Relaxed structures: TiVN2

A uniaxial stress strained TiVN2 along [11-20]. Positive strain is tensile. Indices refer to the conventional cell of the ordered crystal (R-3m). On the cubic axes of the simpler crystal in which Ti and V aren't told apart, [11-20] is of the type <110>. The atoms and the rest of the lattice relaxed, so that the only stress is the imposed one.

TiVN2 (R-3m), -2.4% uniaxial strain along [11-20], relaxed in r2SCAN (VASP):
{"group": "C2/m", "cell": {"a": 5.145, "b": 2.885, "c": 5.119, "beta": 109.25}, "sites": [["N", "4i", 0.2492, 0.5, 0.2476], ["Ti", "2d", 0, 0.5, 0.5], ["V", "2a", 0, 0, 0]]}

TiVN2 (R-3m), -2.4% uniaxial strain along [11-20], relaxed in PBEsol (VASP):
{"group": "C2/m", "cell": {"a": 5.104, "b": 2.862, "c": 5.08, "beta": 109.17}, "sites": [["N", "4i", 0.2488, 0.5, 0.2462], ["Ti", "2d", 0, 0.5, 0.5], ["V", "2a", 0, 0, 0]]}

TiVN2 (R-3m), -1.2% uniaxial strain along [11-20], relaxed in r2SCAN (VASP):
{"group": "C2/m", "cell": {"a": 5.132, "b": 2.92, "c": 5.106, "beta": 109.43}, "sites": [["N", "4i", 0.2492, 0.5, 0.2478], ["Ti", "2d", 0, 0.5, 0.5], ["V", "2a", 0, 0, 0]]}

TiVN2 (R-3m), -1.2% uniaxial strain along [11-20], relaxed in PBEsol (VASP):
{"group": "C2/m", "cell": {"a": 5.092, "b": 2.897, "c": 5.067, "beta": 109.38}, "sites": [["N", "4i", 0.2488, 0.5, 0.2463], ["Ti", "2d", 0, 0.5, 0.5], ["V", "2a", 0, 0, 0]]}

TiVN2 (R-3m), +1.2% uniaxial strain along [11-20], relaxed in r2SCAN (VASP):
{"group": "C2/m", "cell": {"a": 5.106, "b": 2.991, "c": 5.08, "beta": 109.7}, "sites": [["N", "4i", 0.2493, 0.5, 0.2479], ["Ti", "2d", 0, 0.5, 0.5], ["V", "2a", 0, 0, 0]]}

TiVN2 (R-3m), +1.2% uniaxial strain along [11-20], relaxed in PBEsol (VASP):
{"group": "C2/m", "cell": {"a": 5.066, "b": 2.968, "c": 5.041, "beta": 109.74}, "sites": [["N", "4i", 0.2488, 0.5, 0.2464], ["Ti", "2d", 0, 0.5, 0.5], ["V", "2a", 0, 0, 0]]}

TiVN2 (R-3m), +2.4% uniaxial strain along [11-20], relaxed in r2SCAN (VASP):
{"group": "C2/m", "cell": {"a": 5.092, "b": 3.027, "c": 5.066, "beta": 109.81}, "sites": [["N", "4i", 0.2494, 0.5, 0.2479], ["Ti", "2d", 0, 0.5, 0.5], ["V", "2a", 0, 0, 0]]}

TiVN2 (R-3m), +2.4% uniaxial strain along [11-20], relaxed in PBEsol (VASP):
{"group": "C2/m", "cell": {"a": 5.053, "b": 3.003, "c": 5.027, "beta": 109.89}, "sites": [["N", "4i", 0.2488, 0.5, 0.2464], ["Ti", "2d", 0, 0.5, 0.5], ["V", "2a", 0, 0, 0]]}

TiVN2 (R-3m), +2.4% uniaxial strain along [11-20], other dimensions held, relaxed in r2SCAN (VASP):
{"group": "C2/m", "cell": {"a": 5.12, "b": 3.027, "c": 5.092, "beta": 109.58}, "sites": [["N", "4i", 0.2495, 0.5, 0.2481], ["Ti", "2d", 0, 0.5, 0.5], ["V", "2a", 0, 0, 0]]}

TiVN2 (R-3m), +2.4% uniaxial strain along [11-20], other dimensions held, relaxed in PBEsol (VASP):
{"group": "C2/m", "cell": {"a": 5.079, "b": 3.003, "c": 5.053, "beta": 109.58}, "sites": [["N", "4i", 0.2489, 0.5, 0.2465], ["Ti", "2d", 0, 0.5, 0.5], ["V", "2a", 0, 0, 0]]}
